Relaxed structures: Nb2CuCS2

Films of Nb2CuCS2 with (11-20) faces were cut to different thicknesses. Each has the bulk's composition, and bare surfaces. Indices refer to the conventional cell of the ordered crystal (P3m1). The in-plane lattice was held at the bulk's, and all atoms relaxed.

Nb2CuCS2 (P3m1), relaxed in PBEsol:
{"group": "P3m1", "cell": {"a": 3.317, "c": 8.982}, "sites": [["C", "1a", 0, 0, 0.4526], ["Cu", "1b", "1/3", "2/3", 0.0007], ["Nb", "1b", "1/3", "2/3", 0.3297], ["Nb", "1c", "2/3", "1/3", 0.5793], ["S", "1b", "1/3", "2/3", 0.7593], ["S", "1c", "2/3", "1/3", 0.1381]]}

The (11-20) surface of Nb2CuCS2 (P3m1), 5.0 Å film, relaxed in PBEsol:
18
Lattice="8.9822 0 0 0 5.7449 0 0 0 16.3168" pbc="T T F"
S 7.553 1.16 6.189
S 2.29 2.71 6.199
C 4.896 4.792 6.666
Nb 3.662 0.766 6.836
Cu 0.198 2.529 6.811
Nb 6.157 3.109 6.863
Nb 6.108 0.067 8.158
Cu 8.771 0.43 8.158
C 4.901 1.938 8.158
Nb 3.618 3.772 8.158
S 7.989 4.033 8.158
S 1.922 5.588 8.158
Nb 3.662 0.766 9.48
Cu 0.198 2.529 9.506
Nb 6.157 3.109 9.454
C 4.896 4.792 9.651
S 7.553 1.16 10.128
S 2.29 2.71 10.118

The (11-20) surface of Nb2CuCS2 (P3m1), 6.6 Å film, relaxed in PBEsol:
24
Lattice="8.9822 0 0 0 5.7449 0 0 0 17.9752" pbc="T T F"
S 7.465 1.132 6.063
S 2.321 2.727 6.231
Cu 0.157 2.501 6.648
C 4.934 4.791 6.666
Nb 3.769 0.796 6.832
Nb 6.099 3.067 6.855
Cu 8.838 0.267 7.768
S 7.93 3.912 8.136
C 4.907 1.914 8.196
Nb 3.65 3.85 8.197
S 2.004 5.687 8.156
Nb 6.135 5.74 8.248
Nb 6.135 2.868 9.727
Nb 3.65 0.977 9.778
S 7.93 1.039 9.84
S 2.004 2.814 9.819
C 4.907 4.787 9.779
Cu 8.838 3.14 10.207
Nb 6.099 0.195 11.121
Nb 3.769 3.669 11.144
C 4.934 1.919 11.309
Cu 0.157 5.373 11.327
S 2.321 5.599 11.744
S 7.465 4.005 11.912

The (11-20) surface of Nb2CuCS2 (P3m1), 8.3 Å film, relaxed in PBEsol:
30
Lattice="8.9822 0 0 0 5.7449 0 0 0 19.6336" pbc="T T F"
S 2.662 2.781 5.853
S 7.602 1.25 6.156
Cu 0.764 1.816 6.26
C 4.835 4.871 6.664
Nb 5.984 3.127 6.839
Nb 3.645 0.815 6.867
Cu 8.758 0.276 7.896
S 7.751 3.965 8.108
C 4.848 1.956 8.18
S 1.942 5.685 8.198
Nb 6.006 0.034 8.277
Nb 3.669 3.871 8.265
Nb 3.588 1.01 9.817
S 7.758 1.057 9.817
S 1.997 2.862 9.817
Nb 6.06 2.928 9.817
Cu 8.849 3.014 9.817
C 4.826 4.837 9.817
Nb 6.006 0.034 11.356
Nb 3.669 3.871 11.369
S 1.942 5.685 11.436
C 4.848 1.956 11.454
S 7.751 3.965 11.525
Cu 8.758 0.276 11.737
Nb 3.645 0.815 12.767
Nb 5.984 3.127 12.794
C 4.835 4.871 12.969
Cu 0.764 1.816 13.374
S 7.602 1.25 13.477
S 2.662 2.781 13.78

The (11-20) surface of Nb2CuCS2 (P3m1), 10.0 Å film, relaxed in PBEsol:
36
Lattice="8.9822 0 0 0 5.7449 0 0 0 21.292" pbc="T T F"
S 7.473 1.108 6.087
S 2.333 2.749 6.255
Cu 0.171 2.481 6.644
C 4.931 4.784 6.598
Nb 3.796 0.785 6.81
Nb 6.051 3.065 6.819
Cu 8.869 0.266 7.792
S 7.895 3.91 8.041
C 4.925 1.92 8.216
Nb 3.699 3.83 8.186
S 2.06 5.716 8.172
Nb 6.069 5.731 8.218
Nb 3.736 0.961 9.818
S 7.81 0.968 9.758
S 2.112 2.846 9.811
Nb 6.037 2.868 9.823
Cu 8.923 2.929 9.786
C 4.913 4.785 9.855
C 4.913 1.913 11.437
Cu 8.923 0.057 11.506
Nb 3.736 3.834 11.474
S 7.81 3.841 11.534
S 2.112 5.718 11.481
Nb 6.037 5.741 11.469
Nb 3.699 0.958 13.106
S 2.06 2.843 13.12
Nb 6.069 2.859 13.074
C 4.925 4.792 13.076
S 7.895 1.037 13.251
Cu 8.869 3.138 13.5
Nb 6.051 0.193 14.473
Nb 3.796 3.657 14.482
Cu 0.171 5.354 14.648
C 4.931 1.912 14.694
S 2.333 5.621 15.037
S 7.473 3.98 15.205
